Relaxed structures: Mo4S3Se4Te

In Mo4S3Se4Te, every Mo atom was replaced by Ti, Nb or Re. Each began in the structure of Mo4S3Se4Te, and the atoms and the lattice relaxed within its symmetry.

Nb4S3Se4Te (P3m1), held on the lattice of Mo4S3Se4Te, relaxed in rev-vdW-DF2 (VASP):
{"group": "P3m1", "cell": {"a": 3.279, "c": 25.776}, "sites": [["Nb", "1a", 0, 0, 0.1167], ["Nb", "1a", 0, 0, 0.6309], ["Nb", "1b", "1/3", "2/3", 0.3593], ["Nb", "1b", "1/3", "2/3", 0.8853], ["S", "1a", 0, 0, 0.3002], ["S", "1a", 0, 0, 0.9456], ["S", "1b", "1/3", "2/3", 0.0565], ["Se", "1a", 0, 0, 0.8167], ["Se", "1b", "1/3", "2/3", 0.1853], ["Se", "1b", "1/3", "2/3", 0.5629], ["Se", "1b", "1/3", "2/3", 0.6985], ["Te", "1a", 0, 0, 0.4421]]}
